Crystal record: K3NaTeSO8 (P3m1)

K3NaTeSO8 was modelled from K3NaS2O8 (P-3m1) by replacing 50% of the S by Te in an ordered pattern.

Method
PBEsol: plane-wave DFT (VASP), gave the structure
HSE03: hybrid DFT (VASP), at the PBEsol geometry
MACE-MPA-0: machine-learned potential, relaxed for itself

Computing times, on virtual CPUs of a shared server
Method | k-points | Work | Runs | Total CPU time
PBEsol (VASP) | 6×6×4 | 3 cells of 14 atoms, relaxed, some with phonons, elastic constants and permittivity | 115 | 18 h
r2SCAN (VASP) | 6×6×4 | 3 cells of 14 atoms, fixed geometry | 10 | 52 min
HSE03 (VASP) | 3×3×2 | 3 cells of 14 atoms, fixed geometry | 3 | 77 min
MACE-MPA-0 | n/a | 3 cells of 14 atoms, relaxed, some with phonons and elastic constants | 80 | 1 min
This crystal was computed as one of a series. A total includes any relaxation, mostly from another method's geometry, and further runs for band edges, spin states, other properties or references, whose cells and meshes can differ.

A machine-learned potential finds that this structure, once disturbed, distorts and gains at least 7 meV per atom. Spin-orbit coupling is left out of the properties listed below, though the crystal holds Te. The formation energy's elemental references include the S8 molecule.

Structure
{"space_group": "P3m1 (No. 156)", "abc_angstrom": [5.884, 5.884, 7.523], "angles": [90, 90, 120], "sites": [["O", "3d", 0.1956, 0.3912, 0.7946], ["O", "3d", 0.3329, 0.1665, 0.1912], ["O", "1c", 0.6667, 0.3333, 0.5234], ["O", "1b", 0.3333, 0.6667, 0.5275], ["Na", "1a", 0, 0, 0.978], ["Te", "1c", 0.6667, 0.3333, 0.283], ["S", "1b", 0.3333, 0.6667, 0.7238], ["K", "1b", 0.3333, 0.6667, 0.1589], ["K", "1a", 0, 0, 0.505], ["K", "1c", 0.6667, 0.3333, 0.8431]]}

Properties
Property | PBEsol | HSE03 | MACE-MPA-0
Band gap (eV) | 2.54 | 4.13 | n/a
Formation energy (eV/atom) | −1.681 | n/a | −1.762
Volume per atom (Å³) | 16.11 | n/a | 17.26
Harmonic-mean electron mass (m_e) | 0.734 | n/a | n/a

In PBEsol the gap is direct; the valence edge is mainly O p; the conduction edge is mainly O p and Te s.

Stability
At 0 K, PBEsol finds it unstable, with imaginary vibration at the zone centre (down to 43i cm⁻¹).